Crystal record: C6Cl2As2S4 (P21/c)

This crystal was built from C6Cl2N2S4 (P21/c) by replacing N by As.

Method
The DFT code relaxed the cell in r2SCAN+D3(BJ), with the DFT code's soft PAW datasets, plane waves to 500 eV, Gaussian smearing of 0.1 eV.

Computing times, on virtual CPUs of a shared AMD EPYC server
Method | k-points | One run
r2SCAN+D3(BJ) | 8×4×2 | 2.2 min on 2 CPUs
r2SCAN+D3(BJ)-ATM | 8×4×2 | 1.9 min on 4 CPUs
HSE06+D3(BJ) | 8×4×2 | 2.7 min on 8 CPUs
One run is the wall time to compute the 28-atom cell from scratch, at fixed geometry with those k-points, plus any analysis of its bands, orbitals and charges, which differs between methods.

An atom moved by 1.4 Å as the cell relaxed, so its bonds may not be those that it was built with. The cell's proportions changed by 40% as it relaxed. The formation energy's elemental references include diamond-cubic C and the S8 molecule. The density of states is a broadened average over interpolated bands, and can be 20% or more from the value at the Fermi level itself.

Structure
data_C6Cl2As2S4
_symmetry_space_group_name_H-M 'P21/c'
_symmetry_Int_Tables_number 14
_cell_length_a 3.498
_cell_length_b 8.342
_cell_length_c 20.044
_cell_angle_alpha 90
_cell_angle_beta 99.61
_cell_angle_gamma 90
loop_
_atom_site_label
_atom_site_fract_x
_atom_site_fract_y
_atom_site_fract_z
C1 0.0982 0.5312 0.0703
C2 0.1188 0.6509 0.0223
C3 0.0198 0.8764 0.453
As1 0.1988 0.5829 0.1643
S1 0.1683 0.327 0.194
S2 0.043 0.7187 0.3972
Cl1 0.2715 0.8406 0.0501

Properties
Property | r2SCAN+D3(BJ)
Formation energy (eV/atom) | 0.108
Volume per atom (Å³) | 20.60
Density of states within 0.4 eV of E_F (states/eV per atom) | 0.09

It has no band gap in r2SCAN+D3(BJ), and the states at the Fermi level are mainly As p and S p. It has none in HSE06+D3(BJ) either.

Stability
In r2SCAN+D3(BJ) it is unstable against its elements.